Relaxed structures: W3S5Te

In W3S5Te, a fraction x of the S atoms was replaced by Se. Every composition used one cell of 9 atoms with 5 of these sites, and the atoms and the lattice relaxed.

W3S5Te (Cm), relaxed in HSE06+D3 (VASP):
{"group": "Cm", "cell": {"a": 5.53, "b": 9.576, "c": 6.814, "beta": 105.24}, "sites": [["S", "2a", 0.2425, 0.5, 0.2314], ["S", "4b", 0.0923, 0.1667, 0.7708], ["S", "4b", 0.2444, 0.1672, 0.2414], ["Te", "2a", 0.0733, 0.5, 0.7108], ["W", "2a", 0.008, 0, 0.0051], ["W", "4b", 0.4984, 0.1696, 0.0049]]}

W3S5Te (Cm), relaxed in r2SCAN+D3(BJ) (VASP):
{"group": "Cm", "cell": {"a": 5.58, "b": 9.661, "c": 6.723, "beta": 105.55}, "sites": [["S", "2a", 0.2438, 0.5, 0.2346], ["S", "4b", 0.0911, 0.1668, 0.7668], ["S", "4b", 0.2454, 0.1675, 0.246], ["Te", "2a", 0.0722, 0.5, 0.7061], ["W", "2a", 0.0088, 0, 0.0053], ["W", "4b", 0.4981, 0.1698, 0.0051]]}

W3SeS4Te (Cm), relaxed in rev-vdW-DF2 (VASP):
{"group": "Cm", "cell": {"a": 5.622, "b": 9.744, "c": 6.845, "beta": 107.28}, "sites": [["S", "4b", 0.2466, 0.3327, 0.758], ["S", "4b", 0.419, 0.333, 0.237], ["Se", "2a", 0.2389, 0, 0.7439], ["Te", "2a", 0.4389, 0, 0.2912], ["W", "2a", 0.4874, 0.5, 0.9981], ["W", "4b", 0.0049, 0.3279, 0.9976]]}

W3SeS4Te (Cm), relaxed in r2SCAN+D3(BJ) (VASP):
{"group": "Cm", "cell": {"a": 5.621, "b": 9.741, "c": 6.835, "beta": 107.18}, "sites": [["S", "4b", 0.2479, 0.3327, 0.7601], ["S", "4b", 0.4176, 0.333, 0.2348], ["Se", "2a", 0.241, 0, 0.7475], ["Te", "2a", 0.4369, 0, 0.2877], ["W", "2a", 0.4869, 0.5, 0.9981], ["W", "4b", 0.0052, 0.3276, 0.9977]]}

W3Se3S2Te (Cm), relaxed in rev-vdW-DF2 (VASP):
{"group": "Cm", "cell": {"a": 5.709, "b": 9.892, "c": 6.838, "beta": 106.97}, "sites": [["S", "4b", 0.2491, 0.3331, 0.7572], ["Se", "2a", 0.2408, 0, 0.7397], ["Se", "4b", 0.422, 0.3329, 0.2543], ["Te", "2a", 0.4323, 0, 0.2812], ["W", "2a", 0.4875, 0.5, 0.9921], ["W", "4b", 0.0017, 0.3288, 0.9911]]}

W3Se4STe (P1), relaxed in rev-vdW-DF2 (VASP):
9
Lattice="2.8724 -4.977 0.0324 2.8753 4.9784 -0.0429 -1.9272 -0.0506 6.6292" pbc="T T T"
W 2.832 -1.681 0.046
W 0.044 -0.022 0.034
W 2.872 1.706 0.016
S 0.956 -1.651 1.572
Se 3.843 0.015 1.668
Se 0.958 1.677 1.711
Te 1.9 -0.068 4.762
Se 1.905 3.256 4.91
Se 1.899 -3.377 5.005

W3Se4STe (P1), relaxed in r2SCAN+D3(BJ) (VASP):
9
Lattice="2.8702 -4.9727 0.032 2.8727 4.9739 -0.0411 -1.9241 -0.0491 6.6263" pbc="T T T"
W 2.828 -1.681 0.045
W 0.046 -0.023 0.033
W 2.87 1.707 0.016
S 0.956 -1.65 1.557
Se 3.838 0.014 1.646
Se 0.957 1.674 1.69
Te 1.901 -0.066 4.782
Se 1.905 3.255 4.929
Se 1.899 -3.372 5.023

W3Se5Te (Cm), relaxed in rev-vdW-DF2 (VASP):
{"group": "Cm", "cell": {"a": 5.788, "b": 10.024, "c": 6.952, "beta": 105.9}, "sites": [["Se", "2a", 0.2489, 0.5, 0.2463], ["Se", "4b", 0.0844, 0.1668, 0.7507], ["Se", "4b", 0.2497, 0.1673, 0.2543], ["Te", "2a", 0.0746, 0.5, 0.7189], ["W", "2a", 0.0067, 0, 0.0023], ["W", "4b", 0.4977, 0.1692, 0.0021]]}

W3Se5Te (Cm), relaxed in r2SCAN+D3(BJ) (VASP):
{"group": "Cm", "cell": {"a": 5.783, "b": 10.014, "c": 6.947, "beta": 105.89}, "sites": [["Se", "2a", 0.2476, 0.5, 0.243], ["Se", "4b", 0.0855, 0.1667, 0.7538], ["Se", "4b", 0.2488, 0.1673, 0.2513], ["Te", "2a", 0.0756, 0.5, 0.722], ["W", "2a", 0.0068, 0, 0.0023], ["W", "4b", 0.4976, 0.1693, 0.0021]]}
